Computed properties of Mg8NiPd5Cu2 (P2/m)

This crystal was derived from Mg4Pd3Au (R-3m) by replacing Au by Zn, then replacing Zn by Cu, then replacing 16.7% of the Pd by Ni in an ordered pattern.

Structure relaxed by r2SCAN in our DFT code. Also run on that structure: the hybrid HSE06 (our DFT code). Relaxed separately: the machine-learned potential MACE-MPA-0.

Computing times, on virtual CPUs of a shared AMD EPYC server
Method | k-points | One run
r2SCAN (our DFT code) | 11×7×7 | 5.1 min on 4 CPUs
r2SCAN (VASP) | 11×7×7 | not given
HSE06 (our DFT code) | 10×7×7 | 2 min on 16 CPUs
MACE-MPA-0 | n/a | under 1 s on 1 CPU
One run is the wall time to compute the 16-atom cell from scratch, at fixed geometry with those k-points, plus any analysis of its bands, orbitals and charges, which differs between methods.

The properties listed below are for a state with no moment on Ni. HSE06 tends to make a metal's bands too wide and its moments too large, so a GGA is often nearer to measurement. The density of states is a broadened average over interpolated bands, and can be 20% or more from the value at the Fermi level itself. The k-mesh alone changes the proportions of a cell here by 0.9%, so axial ratios and single lattice constants are uncertain by about that much.

Monoclinic, P2/m (No. 10), with a = 7.675 Å, b = 4.431 Å, c = 7.676 Å, β = 109.4°
Mg 2m (0.123, 0, 0.370), 2n (0.625, 1/2, 0.375), 2n (0.877, 1/2, 0.122), 2m (0.370, 0, 0.123)
Ni 1a (0, 0, 0)
Pd 1e (1/2, 1/2, 0), 2m (0.248, 0, 0.747), 2n (0.250, 1/2, 0.252)
Cu 1f (0, 1/2, 1/2), 1g (1/2, 0, 1/2)

Method | Formation energy (eV/atom) | Volume per atom (Å³) | Bulk modulus (GPa) | Density of states within 0.4 eV of E_F (states/eV per atom)
r2SCAN | −0.466 | 15.39 | n/a | 0.38
HSE06 | n/a | n/a | n/a | 0.32
MACE-MPA-0 | −0.500 | 15.79 | 80 | n/a

It has no band gap in r2SCAN. It has none in HSE06 either. The force field EAM disagrees on the volume per atom, giving 17.68 Å³.

At 0 K, MACE-MPA-0 finds no imaginary vibration in a supercell of 32 atoms. Its r2SCAN energy of mixing from Mg4Pd3Cu and Mg4Ni3Cu in the R-3m structure is +5 meV/atom.